Relaxed structures: ScPt2Zn

In ScPt2Zn, a fraction x of the Zn atoms was replaced by Cd. Every composition used one cell of 8 atoms with 2 of these sites, and the atoms and the lattice relaxed.

ScPt2Zn (Fmmm), relaxed in r2SCAN (our DFT code):
{"group": "Fmmm", "cell": {"a": 5.799, "b": 5.801, "c": 7.433}, "sites": [["Pt", "8f", 0.25, 0.25, 0.25], ["Sc", "4a", 0, 0, 0], ["Zn", "4b", 0, 0, 0.5]]}

ScPt2Zn (started in Fmmm), relaxed in PBEsol (our DFT code) (doubtful: it relaxed to a cell whose proportions differ from the given one's by over 8%):
{"group": "I4/mmm", "cell": {"a": 4.064, "c": 7.424}, "sites": [["Pt", "4d", 0, 0.5, 0.25], ["Sc", "2a", 0, 0, 0], ["Zn", "2b", 0, 0, 0.5]]}

ScPt2Zn (Fmmm), relaxed in rMS-RPBEl (VASP):
{"group": "Fmmm", "cell": {"a": 5.782, "b": 5.792, "c": 7.485}, "sites": [["Pt", "8f", 0.25, 0.25, 0.25], ["Sc", "4a", 0, 0, 0], ["Zn", "4b", 0, 0, 0.5]]}

ScPt2Zn (Fmmm), relaxed in HSE06 (our DFT code):
{"group": "Fmmm", "cell": {"a": 5.805, "b": 5.808, "c": 7.445}, "sites": [["Pt", "8f", 0.25, 0.25, 0.25], ["Sc", "4a", 0, 0, 0], ["Zn", "4b", 0, 0, 0.5]]}

ScPt2Zn (Fmmm), relaxed in HISS (our DFT code):
{"group": "Fmmm", "cell": {"a": 5.794, "b": 5.795, "c": 7.42}, "sites": [["Pt", "8f", 0.25, 0.25, 0.25], ["Sc", "4a", 0, 0, 0], ["Zn", "4b", 0, 0, 0.5]]}

Sc2Pt4ZnCd (Cmmm), relaxed in PBEsol (our DFT code) (doubtful: it relaxed to a cell whose proportions differ from the given one's by over 8%):
{"group": "Cmmm", "cell": {"a": 5.816, "b": 7.539, "c": 5.83}, "sites": [["Cd", "2b", 0, 0.5, 0], ["Pt", "8m", 0.25, 0.25, 0.2566], ["Sc", "2a", 0, 0, 0], ["Sc", "2c", 0, 0.5, 0.5], ["Zn", "2d", 0, 0, 0.5]]}

Sc2Pt4ZnCd (Cmmm), relaxed in rMS-RPBEl (VASP):
{"group": "Cmmm", "cell": {"a": 5.856, "b": 7.603, "c": 5.871}, "sites": [["Cd", "2b", 0, 0.5, 0], ["Pt", "8m", 0.25, 0.25, 0.2571], ["Sc", "2a", 0, 0, 0], ["Sc", "2c", 0, 0.5, 0.5], ["Zn", "2d", 0, 0, 0.5]]}

Sc2Pt4ZnCd (Cmmm), relaxed in HSE06 (our DFT code):
{"group": "Cmmm", "cell": {"a": 5.879, "b": 7.556, "c": 5.89}, "sites": [["Cd", "2b", 0, 0.5, 0], ["Pt", "8m", 0.25, 0.25, 0.2566], ["Sc", "2a", 0, 0, 0], ["Sc", "2c", 0, 0.5, 0.5], ["Zn", "2d", 0, 0, 0.5]]}

Sc2Pt4ZnCd (Cmmm), relaxed in HISS (our DFT code):
{"group": "Cmmm", "cell": {"a": 5.869, "b": 7.529, "c": 5.88}, "sites": [["Cd", "2b", 0, 0.5, 0], ["Pt", "8m", 0.25, 0.25, 0.2565], ["Sc", "2a", 0, 0, 0], ["Sc", "2c", 0, 0.5, 0.5], ["Zn", "2d", 0, 0, 0.5]]}

ScPt2Cd (Fmmm), relaxed in r2SCAN (our DFT code):
{"group": "Fmmm", "cell": {"a": 5.952, "b": 5.953, "c": 7.666}, "sites": [["Cd", "4b", 0, 0, 0.5], ["Pt", "8f", 0.25, 0.25, 0.25], ["Sc", "4a", 0, 0, 0]]}

ScPt2Cd (started in Fmmm), relaxed in PBEsol (our DFT code) (doubtful: it relaxed to a cell whose proportions differ from the given one's by over 8%):
{"group": "I4/mmm", "cell": {"a": 4.163, "c": 7.663}, "sites": [["Cd", "2b", 0, 0, 0.5], ["Pt", "4d", 0, 0.5, 0.25], ["Sc", "2a", 0, 0, 0]]}

ScPt2Cd (Fmmm), relaxed in HSE06 (our DFT code):
{"group": "Fmmm", "cell": {"a": 5.95, "b": 5.953, "c": 7.67}, "sites": [["Cd", "4b", 0, 0, 0.5], ["Pt", "8f", 0.25, 0.25, 0.25], ["Sc", "4a", 0, 0, 0]]}

ScPt2Cd (Fmmm), relaxed in HISS (our DFT code):
{"group": "Fmmm", "cell": {"a": 5.942, "b": 5.944, "c": 7.642}, "sites": [["Cd", "4b", 0, 0, 0.5], ["Pt", "8f", 0.25, 0.25, 0.25], ["Sc", "4a", 0, 0, 0]]}
